Pb2Zn2STe3 (R3m)

This crystal was derived from Hg2Zn2STe3 (R3m; itself made from ZnTe by substitution) by replacing Hg by Pb.

How was it computed?
r2SCAN: meta-GGA DFT (our DFT code), gave the structure
HSE06: hybrid DFT (VASP), at the r2SCAN geometry
PBEsol: plane-wave DFT (our DFT code), relaxed for itself

Computing times, on virtual CPUs of a shared Intel Xeon server
Method | k-points | One run
r2SCAN (our DFT code) | 7×7×7 | 4.2 min on 1 CPU
r2SCAN (VASP) | 7×7×7 | not given
PBEsol (our DFT code) | 7×7×7 | 1.9 min on 1 CPU
rSCAN (VASP) | 7×7×7 | not given
HLE17 (VASP) | 7×7×7 | not given
B1WC (VASP) | 4×4×4 | not given
HSE06 (VASP) | 4×4×4 | not given
One run is the wall time to compute the 8-atom cell from scratch, at fixed geometry with those k-points, plus any analysis of its bands, orbitals and charges, which differs between methods. Semilocal runs correct the energies, forces and stresses of HSE06 (VASP) for a coarse k-mesh, and a single run's time leaves them out.

The cell's proportions changed by 25% as it relaxed. A machine-learned potential finds that this structure, once disturbed, distorts and gains at least 57 meV per atom. Spin-orbit coupling is left out of the properties listed below, though the crystal holds Pb and Te. The formation energy's elemental references include the S8 molecule. The HSE06 k-mesh is coarse, which can put its gap about 0.1 eV off.

Where are the atoms?
data_Pb2Zn2STe3
_symmetry_space_group_name_H-M 'R3m'
_symmetry_Int_Tables_number 160
_cell_length_a 4.198
_cell_length_b 4.198
_cell_length_c 52.848
_cell_angle_alpha 90
_cell_angle_beta 90
_cell_angle_gamma 120
loop_
_atom_site_label
_atom_site_fract_x
_atom_site_fract_y
_atom_site_fract_z
S1 0 0 0.1966
Zn1 0 0 0.8707
Zn2 0 0 0.3779
Te1 0 0 0.9243
Te2 0 0 0.4308
Te3 0 0 0.6951
Pb1 0 0 0.624
Pb2 0 0 0.1307

What does the calculation predict?
Property | r2SCAN | HSE06 | PBEsol
Band gap (eV) | 0.67 | 1.04 | 0.31
Formation energy (eV/atom) | −0.406 | n/a | −0.246
Volume per atom (Å³) | 33.61 | n/a | 32.32
Harmonic-mean electron mass (m_e) | 0.432 | n/a | 0.386

In r2SCAN the gap is indirect; the valence edge is mainly Te p; the conduction edge is mainly Pb p and Te p.

What is known of its stability?
At 0 K, the machine-learned potential PET-OMAD-S finds a vibration that is very soft or unstable.